Relaxed structures: TiS2

Biaxial strain was applied to TiS2 in the (0001) plane. Positive strain is tensile. The atoms and the rest of the lattice relaxed, so that the only stress is the imposed one.

TiS2 (P-3m1), +0.5% biaxial strain in the (0001) plane, relaxed in PBE+D3(BJ) (VASP):
{"group": "P-3m1", "cell": {"a": 3.374, "c": 5.5}, "sites": [["S", "2d", "1/3", "2/3", 0.2587], ["Ti", "1a", 0, 0, 0]]}

TiS2 (P-3m1), +1.5% biaxial strain in the (0001) plane, other dimensions held, relaxed in PBE+D3(BJ) (VASP):
{"group": "P-3m1", "cell": {"a": 3.407, "c": 5.511}, "sites": [["S", "2d", "1/3", "2/3", 0.2559], ["Ti", "1a", 0, 0, 0]]}
